Orthorhombic Ca2ZrSnO6 from first principles

This crystal was modelled from Pb2ZrTiO6 (Amm2; itself made from PbTiO3 by substitution) by replacing Ti by Sn, then replacing Pb by Ca.

We optimised the atoms and lattice with plane-wave PBEsol in VASP, keeping the symmetry. We then ran the hybrid HSE06@PBE (GPAW) and LAK (VASP) on the result. For comparison we relaxed it with the machine-learned potential SevenNet-l3i5.

Computing times, on virtual CPUs of a shared server
Method | k-points | One run
PBEsol (VASP) | 7×5×5 | not given
LAK (VASP) | 7×5×5 | not given
HSE06@PBE (GPAW) | 4×3×3 | 4 min on 4 CPUs
SevenNet-l3i5 | n/a | 1.5 s on 1 CPU
One run is the wall time to compute the 10-atom cell from scratch, at fixed geometry with those k-points, plus any analysis of its bands, orbitals and charges, which differs between methods.

A machine-learned potential finds that this structure, once disturbed, distorts and gains at least 115 meV per atom.

The crystal is orthorhombic (Amm2). Its primitive cell in fractional coordinates:
a, b, c = 4.05, 5.806, 5.806 Å; α, β, γ = 88.31°, 90°, 90°
O 0 0.0139 0.0139
O 0.5 0.2566 0.758
O 0.5 0.7384 0.7384
O 0 0.5109 0.5109
O 0.5 0.758 0.2566
O 0.5 0.2345 0.2345
Sn 0.5 0.9779 0.9779
Zr 0.5 0.4722 0.4722
Ca 0 0.428 0.9195
Ca 0 0.9195 0.428

Ca has 4 O at 2.41 to 2.45 Å; Zr has 6 O at 1.98 to 2.22 Å; Sn has 6 O at 1.99 to 2.14 Å.

Band gap (eV): PBEsol gives 3.24, HSE06@PBE gives 4.97, LAK gives 4.05
Formation energy (eV/atom): PBEsol gives −2.768, SevenNet-l3i5 gives −2.621
Volume per atom (Å³): PBEsol gives 13.65, SevenNet-l3i5 gives 14.23
Harmonic-mean electron mass (m_e): PBEsol gives 0.405, LAK gives 0.430

In PBEsol the gap is nearly direct; the valence edge is mainly O p.

At 0 K, SevenNet-l3i5 finds it unstable, with imaginary vibration at the zone centre (down to 155i cm⁻¹).